Monoclinic LaCoSb3 from first principles

This crystal was derived from LaCoP3 (C2/m; itself made from LaCoN3 by substitution) by replacing P by Sb.

Structure relaxed by PBEsol in the program VASP. Relaxed separately: the machine-learned potential MACE-MPA-0.

Computing times, on virtual CPUs of a shared server
Method | k-points | One run
PBEsol (VASP) | 8×8×3 | 2.2 min on 8 CPUs
MACE-MPA-0 | n/a | under 1 s on 1 CPU
One run is the wall time to compute the 10-atom cell from scratch, at fixed geometry with those k-points, plus any analysis of its bands, orbitals and charges, which differs between methods.

An atom moved by 1.5 Å as the cell relaxed, so its bonds may not be those that it was built with. The cell's proportions changed by 79% as it relaxed. The density of states is a broadened average over interpolated bands, and can be 20% or more from the value at the Fermi level itself. The properties listed below are for a state with no moment on Co.

Method | Formation energy (eV/atom) | Volume per atom (Å³) | Density of states at E_F (states/eV per atom)
PBEsol | −0.429 | 24.27 | 0.45
MACE-MPA-0 | −0.401 | 25.09 | n/a

It has no band gap in PBEsol, and the states at the Fermi level are mainly Co d and Sb p.

At 0 K, MACE-MPA-0 finds a vibration that is very soft or unstable.

The crystal is monoclinic (C2/m). Its primitive cell in fractional coordinates:
a, b, c = 5.718, 5.718, 9.362 Å; α, β, γ = 71.34°, 71.34°, 58.48°
Sb 0.2947 0.2947 0.0158
Sb 0.7053 0.7053 0.9842
Sb 0.5913 0.5913 0.3407
Sb 0.1993 0.1993 0.3872
Sb 0.4087 0.4087 0.6593
Sb 0.8007 0.8007 0.6128
Co 0.4503 0.4503 0.167
Co 0.5497 0.5497 0.833
La 0.9388 0.9388 0.2226
La 0.0612 0.0612 0.7774